Computed properties of FePt3Pd8 (P2/m)

This crystal was modelled from FePt3Ni8 (P2/m; itself made from PtNi3 by substitution) by replacing Ni by Pd.

Method
We optimised the atoms and lattice with plane-wave PBEsol in VASP, keeping the symmetry. We then ran r2SCAN (VASP) on the result. For comparison we relaxed it with the machine-learned potential PET-OMat-S.

Computing times, on virtual CPUs of a shared Intel Xeon server
Method | k-points | One run
PBEsol (VASP) | 6×9×4 | 3 min on 12 CPUs
r2SCAN (VASP) | 6×9×4 | 7.6 min on 16 CPUs
r2SCAN-L (VASP) | 6×9×4 | 7.2 min on 16 CPUs
PET-OMat-S | n/a | under 1 s on 1 CPU
One run is the wall time to compute the 12-atom cell from scratch, at fixed geometry with those k-points, plus any analysis of its bands, orbitals and charges, which differs between methods.

The density of states is a broadened average over interpolated bands, and can be 20% or more from the value at the Fermi level itself. The spins were started parallel, and another order may lie lower.

Properties
Property | Method and value
Formation energy (eV/atom) | PBEsol gives −0.066, PET-OMat-S gives −0.081
Spin moment per atom (μB) | PBEsol gives 0.47, r2SCAN gives 0.59
Volume per atom (Å³) | PBEsol gives 14.44, PET-OMat-S gives 15.11
Bulk modulus (GPa) | PET-OMat-S gives 155
Density of states within 0.4 eV of E_F (states/eV per atom) | PBEsol gives 1.30, r2SCAN gives 1.06

It has no band gap in PBEsol, and the states at the Fermi level are mainly Pd d and Pt d. The force field EAM disagrees on the bulk modulus, giving 239 GPa.

Stability
At 0 K, PET-OMat-S finds no imaginary vibration in a supercell of 48 atoms.

Structure
The crystal is monoclinic (P2/m). Its primitive cell in POSCAR format:
FePt3Pd8
1.0
1.7387 0 5.1888
0 3.8588 0
-8.6564 0 -0.0017
Fe Pd Pt
1 8 3
Direct
0 0.5 0
0.5 0.5 0
0.8355 0 0.1624
0.1643 0.5 0.3272
0.5 0 0.5
0.6691 0.5 0.3349
0.8357 0.5 0.6728
0.1645 0 0.8376
0.3309 0.5 0.6651
0.6724 0 0.8372
0.3276 0 0.1628
0 0 0.5